Cd4HgTeSSe3 (Pm)

This crystal was derived from Cd4HgS2Se3 (R3m; itself made from CdSe by substitution) by replacing 50% of the S by Te in an ordered pattern.

Structure relaxed by PBEsol in the program VASP. Also run on that structure: the hybrid HSE06 (VASP). Relaxed separately: the machine-learned potential PET-OMAD-S+D3(BJ).

Computing times, on virtual CPUs of a shared AMD EPYC server
Method | k-points | One run
PBEsol (VASP) | 5×3×1 | 4.5 min on 2 CPUs
r2SCAN (VASP) | 5×3×1 | 2.7 min on 8 CPUs
HLE17 (VASP) | 5×3×1 | 6.9 min on 4 CPUs
B1WC (VASP) | 3×2×1 | 3.1 min on 16 CPUs
HSE06 (VASP) | 3×2×1 | 3.4 min on 16 CPUs
PET-OMAD-S+D3(BJ) | n/a | under 1 s on 1 CPU
One run is the wall time to compute the 20-atom cell from scratch, at fixed geometry with those k-points, plus any analysis of its bands, orbitals and charges, which differs between methods.

Spin-orbit coupling is left out of the properties listed below, though the crystal holds Hg and Te. The formation energy's elemental references include the S8 molecule.

The crystal is monoclinic (Pm). Its primitive cell in extended XYZ format, in Å:
20
Lattice="4.3359 0 0 0 -7.5121 -0.0068 0 2.4881 -17.6606" pbc="T T T"
Te 0 0.025 -8.017
Te 2.168 -1.269 -14.978
S 2.168 -3.792 -7.898
S 0 -5.032 -15.047
Se 2.168 -6.303 -0.915
Se 0 -2.471 -0.833
Se 0 -4.962 -4.416
Se 2.168 -1.28 -4.428
Se 2.168 1.326 -11.555
Se 0 -2.585 -11.398
Cd 0 -4.985 -17.6
Cd 2.168 -3.801 -0.105
Cd 0 -4.871 -7.052
Cd 2.168 -1.412 -7.057
Cd 0 -0.005 -10.815
Cd 2.168 -3.772 -10.438
Cd 2.168 1.414 -14.194
Cd 0 -2.719 -14.032
Hg 2.168 -6.277 -3.608
Hg 0 -2.471 -3.461

Property | PBEsol | HSE06 | PET-OMAD-S+D3(BJ)
Band gap (eV) | 0.00 | 0.95 | n/a
Formation energy (eV/atom) | −0.447 | n/a | −0.394
Volume per atom (Å³) | 28.77 | n/a | 27.69

It has no band gap in PBEsol. r2SCAN in the program VASP disagrees on the formation energy, giving −0.604 eV/atom.

At 0 K, PET-OMAD-S+D3(BJ) finds a vibration that is very soft or unstable.